Relaxed structures: Na2AgTlF6

Biaxial strain was applied to Na2AgTlF6 in the (11-20) plane. Positive strain is tensile. The atoms and the rest of the lattice relaxed, so that the only stress is the imposed one.

Na2AgTlF6 (R3), relaxed in PBEsol (GPAW):
{"group": "R3", "cell": {"a": 5.835, "c": 15.408}, "sites": [["Ag", "3a", 0, 0, 0.7891], ["F", "9b", 0.01, 0.3658, 0.5672], ["F", "9b", 0.0547, 0.6773, 0.0608], ["Na", "3a", 0, 0, 0.0004], ["Na", "3a", 0, 0, 0.5071], ["Tl", "3a", 0, 0, 0.2994]]}

Na2AgTlF6 (R3), relaxed in r2SCAN (VASP):
{"group": "R3", "cell": {"a": 5.817, "c": 15.194}, "sites": [["Ag", "3a", 0, 0, 0.2151], ["F", "9b", 0.0235, 0.729, 0.6044], ["F", "9b", 0.0269, 0.3462, 0.7651], ["Na", "3a", 0, 0, 0.0017], ["Na", "3a", 0, 0, 0.4933], ["Tl", "3a", 0, 0, 0.7015]]}

Na2AgTlF6 (R3), -1% biaxial strain in the (11-20) plane, relaxed in HSE06 (VASP):
10
Lattice="4.4465 -3.0794 2.9708 0.4368 -6.1221 0.0044 4.4432 -3.0753 -2.9617" pbc="T T T"
F 5.282 -6.999 -2.1
F 4.764 -4 -0.92
F 2.503 -5.721 -0.742
Ag 7.333 -9.629 0.022
Na 4.733 -6.229 0.002
Na 8.87 -6.157 0.012
Tl 2.798 -3.677 0.001
F 3.893 -8.063 1.088
F 6.744 -5.905 1.057
F 3.75 -4.775 1.65

Na2AgTlF6 (R3), -1% biaxial strain in the (11-20) plane, relaxed in PBEsol (GPAW):
10
Lattice="4.4063 -3.042 2.9564 0.42 -6.0664 0.0044 4.4011 -3.0382 -2.9445" pbc="T T T"
F 5.183 -6.919 -2.109
F 4.755 -3.944 -0.893
F 2.481 -5.672 -0.783
Ag 7.281 -9.563 0.023
Na 4.687 -6.167 0.003
Na 8.8 -6.099 0.014
Tl 2.763 -3.628 0.001
F 6.69 -5.784 1.041
F 3.821 -7.961 1.128
F 3.686 -4.759 1.659

Na2AgTlF6 (R3), -1% biaxial strain in the (11-20) plane, relaxed in r2SCAN (VASP):
10
Lattice="4.3584 -2.9883 2.9472 0.3846 -6.0028 0.0058 4.3537 -2.9831 -2.9347" pbc="T T T"
F 5.107 -6.843 -2.062
F 4.681 -3.919 -0.941
F 2.428 -5.637 -0.72
Ag 7.136 -9.373 0.026
Na 4.62 -6.077 0.006
Na 8.688 -5.964 0.013
Tl 2.713 -3.565 0.001
F 6.599 -5.72 1.006
F 3.791 -7.847 1.121
F 3.7 -4.67 1.646

Na2AgTlF6 (R3), -2% biaxial strain in the (11-20) plane, relaxed in HSE06 (VASP):
10
Lattice="4.4034 -3.0509 3.0059 0.4324 -6.0602 0.0099 4.3964 -3.0415 -2.9865" pbc="T T T"
F 5.216 -6.926 -2.106
F 4.725 -3.958 -0.933
F 2.476 -5.675 -0.741
Ag 7.259 -9.508 0.046
Na 4.691 -6.172 0.005
Na 8.77 -6.107 0.025
Tl 2.767 -3.631 0.001
F 3.859 -7.975 1.116
F 6.675 -5.851 1.084
F 3.72 -4.73 1.652

Na2AgTlF6 (R3), -2% biaxial strain in the (11-20) plane, relaxed in PBEsol (GPAW):
10
Lattice="4.3645 -3.0144 2.996 0.4158 -6.0051 0.0109 4.354 -3.0043 -2.9705" pbc="T T T"
F 5.119 -6.847 -2.113
F 4.715 -3.901 -0.908
F 2.455 -5.626 -0.78
Na 4.647 -6.114 0.008
Na 8.7 -6.051 0.029
Tl 2.734 -3.583 0.004
Ag 7.204 -9.44 0.05
F 6.62 -5.731 1.076
F 3.785 -7.875 1.162
F 3.658 -4.715 1.661

Na2AgTlF6 (R3), -2% biaxial strain in the (11-20) plane, relaxed in r2SCAN (VASP):
10
Lattice="4.319 -2.9607 2.9867 0.3807 -5.9421 0.0116 4.305 -2.9503 -2.9558" pbc="T T T"
F 5.043 -6.775 -2.062
F 4.642 -3.88 -0.955
F 2.404 -5.592 -0.718
Na 4.582 -6.019 0.016
Na 8.592 -5.916 0.031
Tl 2.685 -3.519 0.004
Ag 7.06 -9.254 0.057
F 6.532 -5.667 1.042
F 3.756 -7.763 1.156
F 3.669 -4.626 1.65

Na2AgTlF6 (R3), -3% biaxial strain in the (11-20) plane, relaxed in HSE06 (VASP):
10
Lattice="4.3613 -3.0227 3.0415 0.428 -5.9984 0.0157 4.3487 -3.0075 -3.009" pbc="T T T"
F 5.15 -6.854 -2.11
F 4.686 -3.916 -0.945
F 2.45 -5.63 -0.738
Na 4.651 -6.115 0.01
Na 8.671 -6.057 0.039
Tl 2.738 -3.586 0.003
Ag 7.184 -9.387 0.072
F 3.825 -7.888 1.146
F 6.605 -5.797 1.114
F 3.688 -4.686 1.656

Na2AgTlF6 (R3), -3% biaxial strain in the (11-20) plane, relaxed in PBEsol (GPAW):
10
Lattice="4.3236 -2.9866 3.0345 0.4116 -5.9438 0.0171 4.306 -2.9706 -2.9935" pbc="T T T"
F 5.055 -6.776 -2.114
F 4.676 -3.859 -0.923
F 2.429 -5.581 -0.777
Na 4.608 -6.059 0.013
Na 8.601 -6.002 0.045
Tl 2.706 -3.537 0.006
Ag 7.128 -9.321 0.078
F 6.55 -5.677 1.111
F 3.753 -7.79 1.196
F 3.627 -4.67 1.665

Na2AgTlF6 (R3), -3% biaxial strain in the (11-20) plane, relaxed in r2SCAN (VASP):
10
Lattice="4.2796 -2.9339 3.0285 0.3768 -5.8814 0.0187 4.2564 -2.9169 -2.978" pbc="T T T"
F 4.979 -6.705 -2.062
F 4.605 -3.835 -0.964
F 2.38 -5.545 -0.716
Na 4.539 -5.968 0.022
Na 8.496 -5.878 0.05
Tl 2.656 -3.471 0.007
Ag 6.987 -9.134 0.091
F 6.463 -5.612 1.081
F 3.724 -7.679 1.198
F 3.635 -4.584 1.654

Na2AgTlF6 (R3), -3% biaxial strain in the (11-20) plane, other dimensions held, relaxed in HSE06 (VASP):
10
Lattice="4.355 -3.0152 2.9354 0.428 -5.9985 0 4.355 -3.0152 -2.9354" pbc="T T T"
F 5.157 -6.875 -2.058
F 4.676 -3.944 -0.951
F 2.448 -5.64 -0.716
Ag 7.167 -9.398 0.019
Na 4.637 -6.103 -0.01
Na 8.676 -6.027 0.002
Tl 2.733 -3.588 -0.006
F 6.6 -5.784 1.012
F 3.834 -7.879 1.089
F 3.72 -4.68 1.62

Na2AgTlF6 (R3), -3% biaxial strain in the (11-20) plane, other dimensions held, relaxed in PBEsol (GPAW):
10
Lattice="4.3148 -2.9787 2.9176 0.4116 -5.9439 0 4.3148 -2.9787 -2.9176" pbc="T T T"
F 5.064 -6.798 -2.066
F 4.663 -3.894 -0.932
F 2.427 -5.595 -0.749
Ag 7.107 -9.322 0.017
Na 4.594 -6.047 -0.011
Na 8.606 -5.968 0.001
Tl 2.7 -3.541 -0.006
F 6.545 -5.668 0.996
F 3.761 -7.779 1.124
F 3.667 -4.661 1.624

Na2AgTlF6 (R3), -3% biaxial strain in the (11-20) plane, other dimensions held, relaxed in r2SCAN (VASP):
10
Lattice="4.268 -2.9254 2.9086 0.3768 -5.8815 0 4.268 -2.9254 -2.9086" pbc="T T T"
F 4.99 -6.727 -2.023
F 4.593 -3.873 -0.977
F 2.375 -5.558 -0.69
Ag 6.965 -9.133 0.019
Na 4.524 -5.955 -0.011
Na 8.497 -5.842 0.001
Tl 2.651 -3.476 -0.007
F 6.459 -5.604 0.959
F 3.734 -7.668 1.119
F 3.677 -4.575 1.61
